Relaxed structures: CaAuO2

In CaAuO2, every Au atom was replaced by Cu or Ag. Each began in the structure of CaAuO2, and the atoms and the lattice relaxed within its symmetry.

CaAuO2 (C2/m), relaxed in AM05 (VASP):
{"group": "C2/m", "cell": {"a": 6.821, "b": 9.511, "c": 3.434, "beta": 90.13}, "sites": [["Au", "2c", 0, 0, 0.5], ["Au", "2d", 0, 0.5, 0.5], ["Ca", "4e", 0.25, 0.25, 0], ["O", "4h", 0, 0.2135, 0.5], ["O", "4i", 0.2494, 0.5, 0.8136]]}

CaAuO2 (C2/m), relaxed in vdW-DF3-opt1 (Quantum ESPRESSO):
{"group": "C2/m", "cell": {"a": 6.82, "b": 9.49, "c": 3.421, "beta": 90.01}, "sites": [["Au", "2c", 0, 0, 0.5], ["Au", "2d", 0, 0.5, 0.5], ["Ca", "4e", 0.25, 0.25, 0], ["O", "4h", 0, 0.2163, 0.5], ["O", "4i", 0.2493, 0.5, 0.8266]]}

CaAuO2 (C2/m), relaxed in vdW-DF2 (SIESTA):
{"group": "C2/m", "cell": {"a": 7.019, "b": 9.778, "c": 3.531, "beta": 90.37}, "sites": [["Au", "2c", 0, 0, 0.5], ["Au", "2d", 0, 0.5, 0.5], ["Ca", "4e", 0.25, 0.25, 0], ["O", "4h", 0, 0.2204, 0.5], ["O", "4i", 0.2474, 0.5, 0.156]]}

CaCuO2 (started in P4/mmm), relaxed in vdW-DF3-opt1 (Quantum ESPRESSO):
{"group": "P2/m", "cell": {"a": 3.131, "b": 3.831, "c": 3.832, "beta": 90.04}, "sites": [["Ca", "1f", 0, 0.5, 0.5], ["Cu", "1d", 0.5, 0, 0], ["O", "1e", 0.5, 0.5, 0], ["O", "1g", 0.5, 0, 0.5]]}

CaCuO2 (started in P4/mmm), relaxed in vdW-DF2 (SIESTA):
{"group": "P2/m", "cell": {"a": 3.247, "b": 3.978, "c": 3.979, "beta": 90.07}, "sites": [["Ca", "1f", 0, 0.5, 0.5], ["Cu", "1d", 0.5, 0, 0], ["O", "1e", 0.5, 0.5, 0], ["O", "1g", 0.5, 0, 0.5]]}

CaAgO2 (C2/m), relaxed in AM05 (VASP):
{"group": "C2/m", "cell": {"a": 6.81, "b": 9.166, "c": 3.397, "beta": 91.24}, "sites": [["Ag", "2c", 0, 0, 0.5], ["Ag", "2d", 0, 0.5, 0.5], ["Ca", "4e", 0.25, 0.25, 0], ["O", "4h", 0, 0.2285, 0.5], ["O", "4i", 0.2486, 0.5, 0.1481]]}

CaAgO2 (C2/m), relaxed in vdW-DF3-opt1 (Quantum ESPRESSO):
{"group": "C2/m", "cell": {"a": 6.786, "b": 9.18, "c": 3.384, "beta": 91.18}, "sites": [["Ag", "2c", 0, 0, 0.5], ["Ag", "2d", 0, 0.5, 0.5], ["Ca", "4e", 0.25, 0.25, 0], ["O", "4h", 0, 0.2321, 0.5], ["O", "4i", 0.2483, 0.5, 0.1301]]}

CaCuO2 (C2/m), held on the lattice of CaAuO2, relaxed in PBEsol (our DFT code):
{"group": "C2/m", "cell": {"a": 6.804, "b": 9.489, "c": 3.421, "beta": 90.15}, "sites": [["Ca", "4e", 0.25, 0.25, 0], ["Cu", "2c", 0, 0, 0.5], ["Cu", "2d", 0, 0.5, 0.5], ["O", "4h", 0, 0.202, 0.5], ["O", "4i", 0.2412, 0.5, 0.7391]]}

CaCuO2 (C2/m), held on the lattice of CaAuO2, relaxed in vdW-DF3-opt1 (Quantum ESPRESSO):
{"group": "C2/m", "cell": {"a": 6.821, "b": 9.49, "c": 3.421, "beta": 90.03}, "sites": [["Ca", "4e", 0.25, 0.25, 0], ["Cu", "2c", 0, 0, 0.5], ["Cu", "2d", 0, 0.5, 0.5], ["O", "4h", 0, 0.2031, 0.5], ["O", "4i", 0.2412, 0.5, 0.7461]]}

CaCuO2 (C2/m), held on the lattice of CaAuO2, relaxed in r2SCAN (our DFT code):
{"group": "C2/m", "cell": {"a": 6.838, "b": 9.551, "c": 3.443, "beta": 90.18}, "sites": [["Ca", "4e", 0.25, 0.25, 0], ["Cu", "2c", 0, 0, 0.5], ["Cu", "2d", 0, 0.5, 0.5], ["O", "4h", 0, 0.2009, 0.5], ["O", "4i", 0.2419, 0.5, 0.737]]}

CaCuO2 (C2/m), held on the lattice of CaAuO2, relaxed in vdW-DF2 (SIESTA):
{"group": "C2/m", "cell": {"a": 7.018, "b": 9.777, "c": 3.532, "beta": 90.37}, "sites": [["Ca", "4e", 0.25, 0.25, 0], ["Cu", "2c", 0, 0, 0.5], ["Cu", "2d", 0, 0.5, 0.5], ["O", "4h", 0, 0.2083, 0.5], ["O", "4i", 0.2373, 0.5, 0.226]]}
